Relaxed structures: Li2BiAsO6

In Li2BiAsO6, one As atom in 4 was replaced by Si, P or Sn. All runs used one cell of 40 atoms, in which the atoms and the lattice relaxed.

Si substituting for As in Li2BiAsO6 (R3), 1 in 4, spin-polarized, relaxed in PBEsol (VASP):
{"group": "R3", "cell": {"a": 10.339, "c": 14.126}, "sites": [["As", "9b", 0.1663, 0.334, 0.6753], ["Bi", "3a", 0, 0, 0.6521], ["Bi", "9b", 0.1681, 0.831, 0.9866], ["Li", "3a", 0, 0, 0.1349], ["Li", "3a", 0, 0, 0.871], ["Li", "9b", 0.0028, 0.5021, 0.1359], ["Li", "9b", 0.0032, 0.5013, 0.8708], ["O", "9b", 0.0027, 0.6418, 0.2556], ["O", "9b", 0.0062, 0.1406, 0.2579], ["O", "9b", 0.0231, 0.1939, 0.5889], ["O", "9b", 0.0249, 0.35, 0.7449], ["O", "9b", 0.026, 0.85, 0.7439], ["O", "9b", 0.1493, 0.6753, 0.7445], ["O", "9b", 0.1497, 0.1387, 0.4067], ["O", "9b", 0.1681, 0.4764, 0.59], ["Si", "3a", 0, 0, 0.3392]]}

P substituting for As in Li2BiAsO6 (R3), 1 in 4, relaxed in PBEsol (VASP):
{"group": "R3", "cell": {"a": 10.316, "c": 14.093}, "sites": [["As", "9b", 0.1665, 0.3339, 0.6757], ["Bi", "3a", 0, 0, 0.651], ["Bi", "9b", 0.1684, 0.8305, 0.9862], ["Li", "3a", 0, 0, 0.1374], ["Li", "3a", 0, 0, 0.8696], ["Li", "9b", 0.0044, 0.5008, 0.1361], ["Li", "9b", 0.007, 0.5031, 0.8719], ["O", "9b", 0.0035, 0.6424, 0.2553], ["O", "9b", 0.0043, 0.1353, 0.2578], ["O", "9b", 0.0221, 0.1946, 0.5889], ["O", "9b", 0.0254, 0.3509, 0.7457], ["O", "9b", 0.0254, 0.8502, 0.7438], ["O", "9b", 0.1432, 0.1318, 0.4042], ["O", "9b", 0.1468, 0.674, 0.7453], ["O", "9b", 0.1684, 0.4767, 0.5902], ["P", "3a", 0, 0, 0.3383]]}

Sn substituting for As in Li2BiAsO6 (R3), 1 in 4, spin-polarized, relaxed in PBEsol (VASP):
{"group": "R3", "cell": {"a": 10.485, "c": 14.254}, "sites": [["As", "9b", 0.0007, 0.5021, 0.3394], ["Bi", "3a", 0, 0, 0.6561], ["Bi", "9b", 0.0039, 0.5003, 0.6522], ["Li", "3a", 0, 0, 0.1383], ["Li", "3a", 0, 0, 0.8762], ["Li", "9b", 0.1582, 0.8218, 0.4689], ["Li", "9b", 0.1715, 0.343, 0.2024], ["O", "9b", 0.0009, 0.6422, 0.2563], ["O", "9b", 0.0009, 0.1531, 0.2537], ["O", "9b", 0.0255, 0.8479, 0.7432], ["O", "9b", 0.0261, 0.345, 0.7399], ["O", "9b", 0.0282, 0.1914, 0.5888], ["O", "9b", 0.1581, 0.6799, 0.7402], ["O", "9b", 0.1703, 0.4743, 0.5876], ["O", "9b", 0.1796, 0.697, 0.0869], ["Sn", "3a", 0, 0, 0.3511]]}
